Relaxed structures: Zr3Ru4Ga

One point defect at a time was put into Zr3Ru4Ga: Ga vacancy; Ga-on-Zr antisite (8-fold site). The perfect cell has 32 atoms. Its lattice was held, and the atoms relaxed.

Zr3Ru4Ga (P4/mmm), relaxed in r2SCAN (VASP):
{"group": "P4/mmm", "cell": {"a": 3.229, "c": 12.591}, "sites": [["Ga", "1b", 0, 0, 0.5], ["Ru", "2h", 0.5, 0.5, 0.1288], ["Ru", "2h", 0.5, 0.5, 0.3868], ["Zr", "1a", 0, 0, 0], ["Zr", "2g", 0, 0, 0.2629]]}

Zr3Ru4Ga (P4/mmm), relaxed in PBEsol (VASP):
{"group": "P4/mmm", "cell": {"a": 3.205, "c": 12.492}, "sites": [["Ga", "1b", 0, 0, 0.5], ["Ru", "2h", 0.5, 0.5, 0.1288], ["Ru", "2h", 0.5, 0.5, 0.3862], ["Zr", "1a", 0, 0, 0], ["Zr", "2g", 0, 0, 0.2627]]}

A neutral Ga vacancy in Zr3Ru4Ga (P4/mmm), 32-atom cell, relaxed in r2SCAN (VASP) (doubtful: the result may have an error that comes from the set-up or the analysis):
{"group": "I4/mmm", "cell": {"a": 6.458, "c": 25.183}, "sites": [["Ga", "2b", 0, 0, 0.5], ["Ga", "4c", 0, 0.5, 0], ["Ru", "16m", 0.2474, 0.2474, 0.4446], ["Ru", "16m", 0.2493, 0.2493, 0.1851], ["Zr", "4d", 0, 0.5, 0.25], ["Zr", "4e", 0, 0, 0.115], ["Zr", "4e", 0, 0, 0.2493], ["Zr", "4e", 0, 0, 0.3826], ["Zr", "8g", 0, 0.5, 0.1175]]}

A neutral Ga vacancy in Zr3Ru4Ga (P4/mmm), 32-atom cell, relaxed in PBEsol (VASP) (doubtful: the result may have an error that comes from the set-up or the analysis):
{"group": "I4/mmm", "cell": {"a": 6.41, "c": 24.985}, "sites": [["Ga", "2b", 0, 0, 0.5], ["Ga", "4c", 0, 0.5, 0], ["Ru", "16m", 0.2484, 0.2484, 0.4444], ["Ru", "16m", 0.2494, 0.2494, 0.1851], ["Zr", "4d", 0, 0.5, 0.25], ["Zr", "4e", 0, 0, 0.1153], ["Zr", "4e", 0, 0, 0.2493], ["Zr", "4e", 0, 0, 0.3826], ["Zr", "8g", 0, 0.5, 0.1177]]}

A neutral Ga-on-Zr antisite (8-fold site) in Zr3Ru4Ga (P4/mmm), 32-atom cell, relaxed in r2SCAN (VASP):
{"group": "I4/mmm", "cell": {"a": 6.458, "c": 25.183}, "sites": [["Ga", "2a", 0, 0, 0], ["Ga", "4d", 0, 0.5, 0.25], ["Ga", "4e", 0, 0, 0.2494], ["Ru", "16m", 0.2493, 0.2493, 0.1934], ["Ru", "16m", 0.2497, 0.2497, 0.0638], ["Zr", "2b", 0, 0, 0.5], ["Zr", "4c", 0, 0.5, 0], ["Zr", "4e", 0, 0, 0.1273], ["Zr", "4e", 0, 0, 0.3688], ["Zr", "8g", 0, 0.5, 0.1307]]}

A neutral Ga-on-Zr antisite (8-fold site) in Zr3Ru4Ga (P4/mmm), 32-atom cell, relaxed in PBEsol (VASP):
{"group": "I4/mmm", "cell": {"a": 6.41, "c": 24.985}, "sites": [["Ga", "2a", 0, 0, 0], ["Ga", "4d", 0, 0.5, 0.25], ["Ga", "4e", 0, 0, 0.2494], ["Ru", "16m", 0.2493, 0.2493, 0.1931], ["Ru", "16m", 0.2497, 0.2497, 0.0638], ["Zr", "2b", 0, 0, 0.5], ["Zr", "4c", 0, 0.5, 0], ["Zr", "4e", 0, 0, 0.1273], ["Zr", "4e", 0, 0, 0.3687], ["Zr", "8g", 0, 0.5, 0.1306]]}
